Relaxed structures from a DFT study of Mg on In's site in In2O3 (Ia-3)

They can include metastable forms and reference structures, such as a clean host or a free molecule. Learned potentials proposed many of the starting structures, and made any amorphous part.

A periodic cell (In31MgO48, charge +2, net moment 1 μB), relaxed in HSE06:
80
Lattice="0 0 -10.1568 0 10.1568 0 10.1568 0 0" pbc="T T T"
In 5.076 0.021 -10.154
O 3.672 1.357 -9.19
O 6.49 3.728 -9.179
O 8.8 8.819 -9.168
O 1.409 6.598 -9.123
O 9.13 1.462 -8.855
O 0.975 3.726 -8.828
O 6.069 6.504 -8.849
O 4 8.75 -8.771
O 6.406 0.962 -8.718
O 3.735 4.141 -8.723
O 8.813 6.041 -8.733
O 1.138 9.663 -8.17
In 5.049 2.53 -7.954
In 10.088 7.583 -7.878
Mg 3.074 0.065 -7.697
In 2.203 5.097 -7.626
In 7.271 5.055 -7.634
In 7.945 10.154 -7.623
In 10.105 2.566 -7.358
In 5.12 7.603 -7.356
O 1.146 0.487 -7.073
O 8.805 4.096 -6.505
O 3.733 6.167 -6.51
O 6.347 9.173 -6.518
O 3.998 1.356 -6.404
O 6.02 3.635 -6.418
O 0.958 6.413 -6.393
O 9.103 8.691 -6.381
O 8.797 1.327 -6.072
O 1.422 3.566 -6.105
O 6.503 6.411 -6.081
O 3.498 8.865 -6.053
In 5.129 0.053 -5.072
In 7.636 2.874 -5.092
In 10.15 5.025 -5.061
In 5.113 5.106 -5.074
In 10.119 10.09 -5.076
In 2.639 2.242 -5.013
In 2.498 7.211 -5.025
In 7.59 7.916 -5.043
O 6.541 1.346 -4.116
O 3.698 3.779 -4.103
O 8.744 6.397 -4.092
O 1.433 8.796 -4.068
O 1.023 1.382 -3.874
O 9.21 3.62 -3.748
O 6.451 4.11 -3.672
O 4.114 6.511 -3.74
O 6.05 8.751 -3.749
O 3.784 0.979 -3.626
O 1.334 6.015 -3.632
O 8.827 9.152 -3.621
In 5.135 2.564 -2.865
In 0.009 7.611 -2.841
In 2.228 0.001 -2.529
In 2.903 5.068 -2.526
In 7.979 5.071 -2.538
In 7.291 10.153 -2.526
In 0.022 2.542 -2.222
In 5.122 7.609 -2.207
O 8.836 0.991 -1.455
O 1.36 4.111 -1.412
O 6.45 6.056 -1.431
O 3.769 9.17 -1.425
O 6.072 1.418 -1.346
O 4.127 3.648 -1.343
O 9.214 6.517 -1.327
O 1.018 8.759 -1.208
O 1.427 1.353 -1.014
O 8.749 3.749 -0.986
O 3.697 6.388 -0.985
O 6.512 8.823 -0.953
In 10.127 0.064 -0.003
In 7.601 2.223 -0.027
In 2.56 2.885 0
In 0.007 5.103 -0.011
In 5.112 5.057 -0.018
In 7.646 7.287 -0.009
In 2.637 7.905 -0.05

A periodic cell (In31MgO48, charge +1), relaxed in DD-RSH-CAM:
80
Lattice="0 0 -10.1568 0 10.1568 0 10.1568 0 0" pbc="T T T"
In 5.066 0.01 -10.152
In 7.622 7.286 -10.146
O 3.692 1.36 -9.2
O 6.481 3.738 -9.18
O 8.809 8.819 -9.167
O 1.401 6.602 -9.138
O 9.127 1.463 -8.854
O 0.961 3.735 -8.827
O 6.039 6.514 -8.806
O 4.01 8.744 -8.83
O 6.417 0.966 -8.733
O 3.717 4.125 -8.75
O 8.796 6.05 -8.739
O 1.153 9.663 -8.168
In 5.043 2.526 -7.959
In 10.091 7.58 -7.885
Mg 3.11 0 -7.618
In 7.951 -0.001 -7.618
In 2.198 5.078 -7.619
In 7.244 5.079 -7.618
In 10.091 2.576 -7.351
In 5.042 7.629 -7.278
O 1.152 0.493 -7.068
O 8.796 4.107 -6.497
O 3.717 6.031 -6.487
O 6.417 9.189 -6.503
O 4.011 1.413 -6.407
O 6.039 3.642 -6.43
O 0.962 6.42 -6.41
O 9.128 8.693 -6.382
O 8.809 1.337 -6.069
O 1.401 3.554 -6.098
O 6.481 6.419 -6.056
O 3.691 8.797 -6.037
In 7.622 2.869 -5.091
In 0.003 5.046 -5.065
In 5.099 5.087 -5.078
In 2.566 7.276 -5.075
In 7.589 7.932 -5.057
In 5.065 10.147 -5.084
In 10.12 10.086 -5.072
In 2.642 2.241 -5.019
O 6.508 1.339 -4.125
O 3.699 3.762 -4.087
O 8.749 6.406 -4.091
O 1.409 8.791 -4.054
O 1.017 1.384 -3.877
O 9.207 3.641 -3.744
O 6.453 4.1 -3.67
O 1.363 6.037 -3.668
O 4.129 6.497 -3.73
O 6.072 8.746 -3.729
O 3.764 0.991 -3.624
O 8.823 9.158 -3.631
In 5.127 2.549 -2.869
In 0.016 7.604 -2.858
In 2.218 0 -2.54
In 7.277 0.001 -2.54
In 2.906 5.078 -2.54
In 7.973 5.077 -2.54
In 0.015 2.552 -2.222
In 5.125 7.608 -2.21
O 3.764 9.166 -1.455
O 8.823 0.997 -1.448
O 1.363 4.117 -1.412
O 6.453 6.057 -1.41
O 6.072 1.41 -1.35
O 4.129 3.66 -1.35
O 9.207 6.515 -1.336
O 1.017 8.772 -1.202
O 1.409 1.365 -1.025
O 8.749 3.75 -0.988
O 3.699 6.394 -0.993
O 6.508 8.818 -0.955
In 2.642 7.915 -0.061
In 10.12 0.07 -0.007
In 7.588 2.224 -0.023
In 2.567 2.881 -0.005
In 0.004 5.11 -0.015
In 5.099 5.07 -0.002

A periodic cell (In31MgO48, net moment 1 μB), relaxed in DD-RSH-CAM:
80
Lattice="0 0 -10.1568 0 10.1568 0 10.1568 0 0" pbc="T T T"
In 5.053 0.006 -10.107
In 2.543 2.87 -10.143
In 2.546 7.992 -10.103
In 0.018 10.152 -10.149
O 3.65 1.355 -9.17
O 6.487 3.706 -9.189
O 1.42 6.427 -9.178
O 8.726 8.804 -9.188
O 6.092 6.455 -8.851
O 9.18 1.413 -8.815
O 0.977 3.662 -8.809
O 1.348 9.204 -8.759
O 6.429 0.959 -8.733
O 3.737 4.132 -8.729
O 8.824 6.043 -8.75
O 4.088 8.756 -8.691
In 5.054 2.52 -7.956
In 0.018 7.643 -7.977
Mg 2.818 0.085 -7.695
In 7.299 5.041 -7.643
In 2.191 5.086 -7.626
In 7.961 10.153 -7.626
In 5.156 7.573 -7.361
In 0.031 2.507 -7.278
O 1.359 0.975 -6.521
O 8.822 4.079 -6.502
O 3.743 6.157 -6.498
O 6.361 9.164 -6.488
O 4.122 1.407 -6.419
O 6.051 3.675 -6.434
O 0.954 6.476 -6.427
O 9.158 8.737 -6.437
O 8.724 1.331 -6.06
O 1.439 3.747 -6.052
O 6.505 6.424 -6.077
O 3.398 8.932 -6.03
In 5.128 0.086 -5.092
In 2.556 2.17 -5.119
In 7.626 2.886 -5.087
In 5.088 5.083 -5.082
In 10.147 5.055 -5.085
In 7.612 7.961 -5.071
In 0.024 10.155 -5.114
In 2.481 7.192 -5.049
O 6.518 1.365 -4.091
O 3.672 3.729 -4.114
O 8.739 6.42 -4.113
O 1.443 8.799 -4.136
O 3.743 0.954 -3.666
O 0.984 1.398 -3.74
O 9.188 3.652 -3.735
O 6.431 4.113 -3.673
O 4.094 6.493 -3.73
O 6.033 8.762 -3.737
O 8.811 9.179 -3.676
O 1.327 6.026 -3.646
In 5.081 2.544 -2.88
In 10.147 7.622 -2.885
In 2.89 5.071 -2.522
In 7.969 5.068 -2.54
In 7.271 10.148 -2.52
In 2.197 10.153 -2.536
In 0.008 2.524 -2.199
In 5.067 7.629 -2.183
O 8.813 0.958 -1.412
O 1.359 4.097 -1.406
O 6.429 6.048 -1.433
O 9.19 6.482 -1.356
O 0.974 8.743 -1.378
O 3.725 9.192 -1.365
O 6.047 1.409 -1.346
O 4.108 3.664 -1.35
O 1.414 1.35 -0.982
O 8.748 3.72 -0.978
O 3.669 6.439 -0.958
O 6.477 8.804 -0.962
In 7.619 2.179 -0.004
In 0.008 5.071 -0.001
In 5.085 5.063 -0.016
In 7.638 7.265 -0.023

A periodic cell (In31MgO48, charge -1), relaxed in DD-RSH-CAM:
80
Lattice="0 0 -10.1568 0 10.1568 0 10.1568 0 0" pbc="T T T"
In 0.003 5.079 -10.154
In 5.073 5.08 -10.154
In 7.614 7.277 -10.153
In 0.028 0 -10.132
In 5.048 0.005 -10.128
In 2.549 2.865 -10.146
In 2.552 7.997 -10.116
O 3.65 1.348 -9.177
O 6.486 3.727 -9.185
O 1.419 6.423 -9.187
O 8.737 8.813 -9.186
O 9.184 1.419 -8.812
O 0.971 3.662 -8.812
O 6.049 6.495 -8.809
O 4.104 8.757 -8.807
O 6.435 0.974 -8.744
O 3.729 4.115 -8.742
O 8.811 6.057 -8.743
O 1.361 9.198 -8.725
In 5.048 2.509 -7.956
In 0.029 7.645 -7.971
In 7.963 -0.001 -7.62
In 2.189 5.078 -7.62
In 7.268 5.078 -7.62
Mg 2.871 10.154 -7.62
In 0.029 2.51 -7.27
In 5.048 7.646 -7.284
O 1.362 0.956 -6.514
O 8.812 4.099 -6.497
O 3.73 6.041 -6.498
O 6.435 9.181 -6.496
O 4.106 1.4 -6.431
O 6.049 3.661 -6.431
O 0.971 6.493 -6.428
O 9.184 8.736 -6.428
O 8.738 1.342 -6.054
O 1.419 3.732 -6.054
O 6.486 6.428 -6.055
O 3.648 8.808 -6.063
In 2.552 2.159 -5.124
In 7.614 2.879 -5.087
In 0.003 5.076 -5.085
In 5.074 5.076 -5.086
In 2.549 7.29 -5.094
In 7.612 7.967 -5.083
In 0.028 10.155 -5.108
In 5.049 10.15 -5.112
O 6.489 1.345 -4.112
O 3.66 3.722 -4.116
O 8.739 6.425 -4.108
O 1.411 8.805 -4.098
O 3.729 0.967 -3.66
O 0.973 1.415 -3.738
O 9.182 3.663 -3.732
O 6.425 4.104 -3.666
O 1.347 6.053 -3.669
O 4.106 6.489 -3.729
O 6.044 8.742 -3.734
O 8.809 9.187 -3.672
In 5.07 2.53 -2.894
In 0 7.624 -2.885
In 2.189 0 -2.541
In 7.265 -0.001 -2.542
In 2.883 5.078 -2.542
In 7.96 5.078 -2.542
In 0 2.532 -2.198
In 5.07 7.625 -2.189
O 8.809 0.969 -1.412
O 4.106 3.667 -1.355
O 1.348 4.102 -1.414
O 6.425 6.051 -1.417
O 9.182 6.492 -1.351
O 3.729 9.189 -1.423
O 6.044 1.413 -1.349
O 0.973 8.741 -1.345
O 1.411 1.35 -0.985
O 8.739 3.73 -0.975
O 3.66 6.434 -0.968
O 6.488 8.811 -0.971
In 7.612 2.188 0.001

A periodic cell (In31MgO48, net moment 1 μB), relaxed in DD-RSH-CAM:
80
Lattice="0 0 -10.1568 0 10.1568 0 10.1568 0 0" pbc="T T T"
In 5.038 0.008 -10.145
In 2.551 2.87 -10.15
O 3.664 1.354 -9.181
O 6.485 3.726 -9.189
O 1.4 6.538 -9.171
O 8.771 8.802 -9.183
O 6.43 0.96 -8.755
O 9.184 1.417 -8.833
O 0.971 3.708 -8.815
O 3.723 4.124 -8.754
O 8.789 6.036 -8.756
O 6.033 6.507 -8.818
O 3.988 8.752 -8.821
O 1.286 9.345 -8.5
In 5.054 2.518 -7.964
In 10.085 7.561 -7.919
In 7.958 0.005 -7.618
Mg 2.975 0.051 -7.551
In 2.195 5.082 -7.613
In 7.251 5.069 -7.617
In 0.027 2.512 -7.28
In 5.032 7.638 -7.287
O 1.346 0.923 -6.549
O 8.814 4.099 -6.506
O 3.721 6.043 -6.499
O 6.426 9.174 -6.515
O 4.119 1.415 -6.418
O 6.049 3.656 -6.439
O 0.963 6.474 -6.422
O 9.171 8.727 -6.42
O 8.742 1.339 -6.064
O 1.419 3.711 -6.061
O 6.485 6.426 -6.064
O 3.672 8.806 -6.046
In 2.556 2.159 -5.122
In 7.616 2.876 -5.096
In 0.004 5.061 -5.077
In 5.078 5.07 -5.096
In 2.553 7.29 -5.085
In 7.61 7.955 -5.08
In 5.067 10.15 -5.103
In 0.026 10.151 -5.104
O 6.495 1.341 -4.12
O 3.668 3.716 -4.128
O 8.745 6.42 -4.108
O 1.417 8.801 -4.056
O 3.734 0.962 -3.662
O 0.984 1.41 -3.747
O 9.187 3.656 -3.74
O 6.43 4.099 -3.676
O 1.355 6.049 -3.668
O 4.113 6.481 -3.742
O 6.064 8.737 -3.742
O 8.822 9.182 -3.66
In 5.079 2.527 -2.904
In 0.006 7.617 -2.879
In 7.26 -0.001 -2.555
In 2.894 5.048 -2.571
In 7.966 5.071 -2.554
In 2.206 0.009 -2.536
In 0.007 2.547 -2.212
In 5.108 7.6 -2.223
O 3.749 9.161 -1.452
O 8.796 0.986 -1.441
O 6.043 1.404 -1.356
O 4.108 3.649 -1.363
O 1.355 4.107 -1.412
O 6.441 6.043 -1.423
O 9.194 6.502 -1.351
O 1.002 8.738 -1.248
O 1.397 1.342 -0.979
O 8.742 3.734 -0.983
O 3.691 6.388 -1.008
O 6.486 8.809 -0.966
In 2.625 7.905 -0.063
In 10.106 0.026 -0.04
In 7.596 2.2 -0.015
In 0 5.086 -0.013
In 5.091 5.057 -0.013
In 7.607 7.273 -0.007

A periodic cell (In31MgO48, charge +3), relaxed in DD-RSH-CAM:
80
Lattice="0 0 -10.1568 0 10.1568 0 10.1568 0 0" pbc="T T T"
O 3.735 1.396 -9.241
O 6.492 3.738 -9.2
O 8.83 8.831 -9.161
O 1.411 6.566 -9.138
O 6.082 6.487 -8.876
O 9.204 1.444 -8.85
O 0.978 3.748 -8.842
O 4.108 8.761 -8.837
O 6.461 0.98 -8.735
O 3.733 4.155 -8.747
O 8.801 6.045 -8.744
In 5.077 2.579 -7.985
O 1.319 9.325 -8.001
In 10.064 7.542 -7.866
Mg 3.323 0.105 -7.821
In 7.244 5.08 -7.652
In 2.212 5.117 -7.649
In 7.963 10.155 -7.626
In 10.017 2.717 -7.396
In 5.116 7.57 -7.408
O 1.676 9.703 -6.687
O 8.761 4.137 -6.49
O 3.708 6.218 -6.501
O 6.218 9.196 -6.524
O 4.02 1.384 -6.439
O 6.026 3.671 -6.434
O 0.92 6.366 -6.398
O 9.045 8.715 -6.365
O 2.828 8.974 -6.301
O 8.925 1.334 -6.102
O 1.399 3.526 -6.136
O 6.474 6.439 -6.098
In 5.164 0.16 -5.068
In 7.635 2.916 -5.091
In 5.088 5.136 -5.087
In 2.636 2.267 -5.01
In 10.127 5.035 -5.04
In 2.418 7.205 -5.034
In 7.544 7.912 -5.03
In 10.042 10.071 -4.941
O 6.58 1.391 -4.127
O 3.692 3.805 -4.112
O 8.722 6.409 -4.08
O 1.368 8.763 -3.973
O 1.031 1.366 -3.859
O 4.072 6.559 -3.771
O 6.009 8.802 -3.771
O 9.195 3.632 -3.749
O 6.436 4.138 -3.691
O 3.792 1.018 -3.649
O 1.312 5.999 -3.639
O 8.766 9.125 -3.579
In 5.134 2.609 -2.867
In 10.15 7.59 -2.812
In 2.239 0.007 -2.518
In 7.262 0.02 -2.531
In 2.897 5.095 -2.536
In 7.96 5.081 -2.534
In 0.031 2.574 -2.222
In 5.098 7.633 -2.225
O 8.814 1.026 -1.477
O 6.439 6.085 -1.45
O 6.081 1.445 -1.368
O 4.122 3.682 -1.36
O 1.369 4.119 -1.419
O 3.765 9.186 -1.431
O 9.197 6.515 -1.322
O 1.018 8.775 -1.153
O 1.413 1.366 -1.014
O 8.761 3.762 -0.991
O 3.695 6.416 -1.005
O 6.528 8.831 -0.986
In 10.068 0.067 -0.088
In 5.123 0.03 -0.048
In 7.616 2.243 -0.033
In 2.563 2.907 -0.022
In 0.018 5.124 -0.025
In 5.11 5.076 -0.048
In 7.643 7.294 -0.022
In 2.64 7.918 -0.023

A periodic cell (In31MgO48, charge +2, net moment 1 μB), relaxed in DD-RSH-CAM:
80
Lattice="0 0 -10.1568 0 10.1568 0 10.1568 0 0" pbc="T T T"
In 5.079 0.019 -10.153
O 3.687 1.369 -9.197
O 6.487 3.721 -9.184
O 8.803 8.814 -9.165
O 1.408 6.609 -9.118
O 9.127 1.458 -8.855
O 6.087 6.483 -8.86
O 0.975 3.734 -8.823
O 6.413 0.958 -8.725
O 3.73 4.145 -8.734
O 8.815 6.042 -8.739
O 4 8.752 -8.742
O 1.141 9.676 -8.17
In 5.054 2.537 -7.96
In 10.085 7.579 -7.877
Mg 3.067 0.098 -7.707
In 7.277 5.046 -7.639
In 2.204 5.097 -7.629
In 7.944 10.153 -7.624
In 10.104 2.562 -7.36
In 5.134 7.572 -7.377
O 1.144 0.49 -7.079
O 8.803 4.085 -6.501
O 3.73 6.179 -6.501
O 6.314 9.162 -6.515
O 4.009 1.384 -6.409
O 6.03 3.647 -6.429
O 0.954 6.395 -6.395
O 9.086 8.692 -6.387
O 8.797 1.322 -6.077
O 1.416 3.556 -6.106
O 6.502 6.41 -6.087
O 3.412 8.913 -5.991
In 5.131 0.074 -5.072
In 7.637 2.875 -5.093
In 10.145 5.019 -5.063
In 5.119 5.104 -5.075
In 10.115 10.084 -5.075
In 2.644 2.246 -5.013
In 2.487 7.185 -5.018
In 7.583 7.913 -5.04
O 6.538 1.355 -4.115
O 3.709 3.776 -4.098
O 8.748 6.398 -4.089
O 1.421 8.779 -4.062
O 1.03 1.366 -3.876
O 9.211 3.622 -3.745
O 6.457 4.106 -3.677
O 4.114 6.501 -3.735
O 6.055 8.76 -3.747
O 3.783 0.986 -3.63
O 1.338 6.006 -3.636
O 8.822 9.148 -3.628
In 5.139 2.566 -2.862
In 0.006 7.609 -2.842
In 2.912 5.068 -2.522
In 7.981 5.068 -2.538
In 2.228 10.154 -2.529
In 7.289 10.153 -2.527
In 0.021 2.541 -2.217
In 5.124 7.612 -2.208
O 8.832 0.987 -1.45
O 1.372 4.108 -1.403
O 6.457 6.058 -1.434
O 3.768 9.169 -1.412
O 6.08 1.414 -1.349
O 4.129 3.657 -1.347
O 9.216 6.508 -1.331
O 1.024 8.768 -1.206
O 1.419 1.36 -1.019
O 8.757 3.745 -0.991
O 3.706 6.396 -0.985
O 6.51 8.82 -0.957
In 10.124 0.066 -0.003
In 7.606 2.22 -0.026
In 2.56 2.889 -0.001
In 0.008 5.098 -0.009
In 5.118 5.057 -0.025
In 7.65 7.282 -0.017
In 2.647 7.909 -0.042
